Hf4MoPd3 (P4/mmm)

The starting structure is a calculated one from the Alexandria database (agm005999019).

r2SCAN: meta-GGA DFT (our DFT code), gave the structure
HSE06: hybrid DFT (our DFT code), at the r2SCAN geometry
PBEsol: plane-wave DFT (our DFT code), relaxed for itself
PET-OMAD-S: machine-learned potential, relaxed for itself

Computing times, on virtual CPUs of a shared AMD EPYC server
Method | k-points | One run
r2SCAN (our DFT code) | 11×11×3 | 58 s on 1 CPU
r2SCAN (VASP) | 11×11×3 | not given
PBEsol (our DFT code) | 11×11×3 | 35 s on 1 CPU
r2SCAN+SOC (our DFT code) | 11×11×3 | 64 s on 2 CPUs
HSE06 (our DFT code) | 10×10×3 | 46 s on 8 CPUs
HSE12s (our DFT code) | 10×10×3 | 42 s on 8 CPUs
PET-OMAD-S | n/a | under 1 s on 1 CPU
One run is the wall time to compute the 8-atom cell from scratch, at fixed geometry with those k-points, plus any analysis of its bands, orbitals and charges, which differs between methods.

HSE06 tends to make a metal's bands too wide and its moments too large, so a GGA is often nearer to measurement. The density of states is a broadened average over interpolated bands, and can be 20% or more from the value at the Fermi level itself.

Tetragonal, P4/mmm (No. 123), with a = 3.301 Å, c = 13.303 Å
Mo 1c (1/2, 1/2, 0)
Pd 1d (1/2, 1/2, 1/2), 2h (1/2, 1/2, 0.2504)
Hf 2g (0, 0, 0.1193), 2g (0, 0, 0.3753)

Property | r2SCAN | HSE06 | PBEsol | PET-OMAD-S
Formation energy (eV/atom) | −0.512 | n/a | −0.519 | −0.532
Volume per atom (Å³) | 18.12 | n/a | 17.71 | 17.76
Bulk modulus (GPa) | n/a | n/a | 165 | 149
Density of states at E_F (states/eV per atom) | 0.83 | 0.67 | 0.84 | n/a
Shear modulus (GPa) | n/a | n/a | 44 | 31
Debye temperature from elasticity (K) | n/a | n/a | 235 | 197
Highest phonon at Γ (cm⁻¹) | n/a | n/a | 200 | 199

It has no band gap in r2SCAN. It has none in HSE06 or HSE12s either.

At 0 K, PBEsol finds no imaginary vibration at the zone centre, though PET-OMAD-S finds it unstable, with imaginary vibration in a supercell of 32 atoms (down to 44i cm⁻¹).